Relaxed structures: Ge5STe4

In Ge5STe4, every Ge atom was replaced by Cd or Sn. Each began in the structure of Ge5STe4, and the atoms and the lattice relaxed within its symmetry.

Ge5STe4 (C2/m), unstable to distortion according to a learned potential, relaxed in PBEsol (GPAW):
{"group": "C2/m", "cell": {"a": 13.547, "b": 4.098, "c": 9.992, "beta": 119.35}, "sites": [["Ge", "2a", 0, 0, 0], ["Ge", "4i", 0.0894, 0.5, 0.408], ["Ge", "4i", 0.1919, 0, 0.782], ["S", "2c", 0, 0, 0.5], ["Te", "4i", 0.1064, 0.5, 0.906], ["Te", "4i", 0.1935, 0, 0.3063]]}

Cd5STe4 (C2/m), unstable to distortion according to a learned potential, relaxed in r2SCAN (VASP):
{"group": "C2/m", "cell": {"a": 14.158, "b": 4.207, "c": 10.428, "beta": 119.82}, "sites": [["Cd", "2a", 0, 0, 0], ["Cd", "4i", 0.0871, 0.5, 0.4131], ["Cd", "4i", 0.1872, 0, 0.7745], ["S", "2c", 0, 0, 0.5], ["Te", "4i", 0.0937, 0.5, 0.8872], ["Te", "4i", 0.2069, 0, 0.306]]}

Cd5STe4 (C2/m), unstable to distortion according to a learned potential, relaxed in PBEsol (GPAW):
{"group": "C2/m", "cell": {"a": 13.887, "b": 4.123, "c": 10.252, "beta": 119.81}, "sites": [["Cd", "2a", 0, 0, 0], ["Cd", "4i", 0.0866, 0.5, 0.412], ["Cd", "4i", 0.1898, 0, 0.7772], ["S", "2c", 0, 0, 0.5], ["Te", "4i", 0.0973, 0.5, 0.8905], ["Te", "4i", 0.2031, 0, 0.3066]]}

Sn5STe4 (C2/m), relaxed in PBEsol (GPAW):
{"group": "C2/m", "cell": {"a": 14.432, "b": 4.37, "c": 10.65, "beta": 119.36}, "sites": [["S", "2c", 0, 0, 0.5], ["Sn", "2a", 0, 0, 0], ["Sn", "4i", 0.0885, 0.5, 0.4084], ["Sn", "4i", 0.1927, 0, 0.7816], ["Te", "4i", 0.1075, 0.5, 0.907], ["Te", "4i", 0.1934, 0, 0.3077]]}

Sn5STe4 (C2/m), held on the lattice of Ge5STe4, relaxed in r2SCAN (VASP):
{"group": "C2/m", "cell": {"a": 13.724, "b": 4.151, "c": 10.122, "beta": 119.39}, "sites": [["S", "2c", 0, 0, 0.5], ["Sn", "2a", 0, 0, 0], ["Sn", "4i", 0.0859, 0.5, 0.4076], ["Sn", "4i", 0.1938, 0, 0.7797], ["Te", "4i", 0.109, 0.5, 0.9081], ["Te", "4i", 0.1922, 0, 0.3094]]}

Sn5STe4 (C2/m), held on the lattice of Ge5STe4, relaxed in PBEsol (GPAW):
{"group": "C2/m", "cell": {"a": 13.549, "b": 4.098, "c": 9.993, "beta": 119.36}, "sites": [["S", "2c", 0, 0, 0.5], ["Sn", "2a", 0, 0, 0], ["Sn", "4i", 0.0838, 0.5, 0.4071], ["Sn", "4i", 0.1936, 0, 0.7771], ["Te", "4i", 0.1106, 0.5, 0.9093], ["Te", "4i", 0.1917, 0, 0.3111]]}
